Relaxed structures: WTiSn2Se8

In WTiSn2Se8, every W atom was replaced by Nb, Mo or Ta. Each began in the structure of WTiSn2Se8, and the atoms and the lattice relaxed within its symmetry.

NbTiSn2Se8 (C2/m), relaxed in PBEsol (VASP):
{"group": "C2/m", "cell": {"a": 12.96, "b": 7.694, "c": 7.03, "beta": 122.22}, "sites": [["Nb", "2a", 0, 0, 0], ["Se", "4i", 0.2331, 0, 0.7581], ["Se", "4i", 0.2354, 0, 0.2086], ["Se", "8j", 0.0015, 0.2443, 0.7488], ["Sn", "4f", 0.25, 0.25, 0.5], ["Ti", "2c", 0, 0, 0.5]]}

MoTiSn2Se8 (C2/m), relaxed in PBEsol (VASP):
{"group": "C2/m", "cell": {"a": 12.807, "b": 7.838, "c": 6.861, "beta": 121.78}, "sites": [["Mo", "2a", 0, 0, 0], ["Se", "4i", 0.2301, 0, 0.2032], ["Se", "4i", 0.2353, 0, 0.7656], ["Se", "8j", 0.0018, 0.24, 0.7523], ["Sn", "4f", 0.25, 0.25, 0.5], ["Ti", "2c", 0, 0, 0.5]]}

TaTiSn2Se8 (C2/m), relaxed in PBEsol (VASP):
{"group": "C2/m", "cell": {"a": 13.009, "b": 7.691, "c": 7.065, "beta": 122.31}, "sites": [["Se", "4i", 0.2322, 0, 0.7557], ["Se", "4i", 0.234, 0, 0.2067], ["Se", "8j", 0.0011, 0.2432, 0.7495], ["Sn", "4f", 0.25, 0.25, 0.5], ["Ta", "2a", 0, 0, 0], ["Ti", "2c", 0, 0, 0.5]]}
